Relaxed structures: TiMoAlC

In TiMoAlC, every Al atom was replaced by Si, Zr or Hf. Each began in the structure of TiMoAlC, and the atoms and the lattice relaxed within its symmetry.

TiMoSiC (P63mc), relaxed in r2SCAN:
{"group": "P6_3mc", "cell": {"a": 3.096, "c": 12.249}, "sites": [["C", "2a", 0, 0, 0], ["Mo", "2b", "1/3", "2/3", 0.4039], ["Si", "2b", "1/3", "2/3", 0.7526], ["Ti", "2b", "1/3", "2/3", 0.0935]]}

TiMoSiC (P63mc), held on the lattice of TiMoAlC, relaxed in PBEsol:
{"group": "P6_3mc", "cell": {"a": 3.003, "c": 13.498}, "sites": [["C", "2a", 0, 0, 0.4994], ["Mo", "2b", "1/3", "2/3", 0.4081], ["Si", "2b", "1/3", "2/3", 0.7529], ["Ti", "2b", "1/3", "2/3", 0.0897]]}
